Relaxed structures: BaGa3Si

In BaGa3Si, a fraction x of the Ga atoms was replaced by Al. Every composition used one cell of 5 atoms with 3 of these sites, and the atoms and the lattice relaxed.

BaGa3Si (I4mm), relaxed in LDA (GPAW):
{"group": "I4mm", "cell": {"a": 4.579, "c": 9.981}, "sites": [["Ba", "2a", 0, 0, 0.9998], ["Ga", "2a", 0, 0, 0.6253], ["Ga", "4b", 0, 0.5, 0.253], ["Si", "2a", 0, 0, 0.3752]]}

BaGa3Si (I4mm), relaxed in TM (VASP):
{"group": "I4mm", "cell": {"a": 4.579, "c": 10.016}, "sites": [["Ba", "2a", 0, 0, 0.9995], ["Ga", "2a", 0, 0, 0.6243], ["Ga", "4b", 0, 0.5, 0.2536], ["Si", "2a", 0, 0, 0.3751]]}

BaGa3Si (I4mm), relaxed in HSE06 (our DFT code):
{"group": "I4mm", "cell": {"a": 4.651, "c": 10.163}, "sites": [["Ba", "2a", 0, 0, 0.9992], ["Ga", "2a", 0, 0, 0.6245], ["Ga", "4b", 0, 0.5, 0.2532], ["Si", "2a", 0, 0, 0.3761]]}

BaAlGa2Si (I4mm), relaxed in PBEsol (our DFT code):
{"group": "I4mm", "cell": {"a": 4.616, "c": 10.14}, "sites": [["Al", "2a", 0, 0, 0.6252], ["Ba", "2a", 0, 0, 0.9983], ["Ga", "4b", 0, 0.5, 0.2535], ["Si", "2a", 0, 0, 0.3756]]}

BaAlGa2Si (I4mm), relaxed in LDA (GPAW):
{"group": "I4mm", "cell": {"a": 4.595, "c": 10.078}, "sites": [["Al", "2a", 0, 0, 0.6252], ["Ba", "2a", 0, 0, 0.9983], ["Ga", "4b", 0, 0.5, 0.2533], ["Si", "2a", 0, 0, 0.3761]]}

BaAlGa2Si (I4mm), relaxed in TM (VASP):
{"group": "I4mm", "cell": {"a": 4.599, "c": 10.131}, "sites": [["Al", "2a", 0, 0, 0.6246], ["Ba", "2a", 0, 0, 0.9982], ["Ga", "4b", 0, 0.5, 0.254], ["Si", "2a", 0, 0, 0.3753]]}

BaAlGa2Si (I4mm), relaxed in HSE06 (our DFT code):
{"group": "I4mm", "cell": {"a": 4.661, "c": 10.253}, "sites": [["Al", "2a", 0, 0, 0.6252], ["Ba", "2a", 0, 0, 0.998], ["Ga", "4b", 0, 0.5, 0.253], ["Si", "2a", 0, 0, 0.377]]}

BaAl2GaSi (I4mm), relaxed in HSE06 (our DFT code):
{"group": "I4mm", "cell": {"a": 4.512, "c": 10.727}, "sites": [["Al", "4b", 0, 0.5, 0.2523], ["Ba", "2a", 0, 0, 0.9995], ["Ga", "2a", 0, 0, 0.6235], ["Si", "2a", 0, 0, 0.3787]]}

BaAl3Si (I4mm), relaxed in PBEsol (our DFT code):
{"group": "I4mm", "cell": {"a": 4.536, "c": 10.612}, "sites": [["Al", "2a", 0, 0, 0.6214], ["Al", "4b", 0, 0.5, 0.2539], ["Ba", "2a", 0, 0, 0.9988], ["Si", "2a", 0, 0, 0.3783]]}

BaAl3Si (I4mm), relaxed in TM (VASP):
{"group": "I4mm", "cell": {"a": 4.518, "c": 10.599}, "sites": [["Al", "2a", 0, 0, 0.6215], ["Al", "4b", 0, 0.5, 0.2538], ["Ba", "2a", 0, 0, 0.9989], ["Si", "2a", 0, 0, 0.3781]]}

BaAl3Si (I4mm), relaxed in HSE06 (our DFT code):
{"group": "I4mm", "cell": {"a": 4.59, "c": 10.611}, "sites": [["Al", "2a", 0, 0, 0.6223], ["Al", "4b", 0, 0.5, 0.2536], ["Ba", "2a", 0, 0, 0.9984], ["Si", "2a", 0, 0, 0.3783]]}
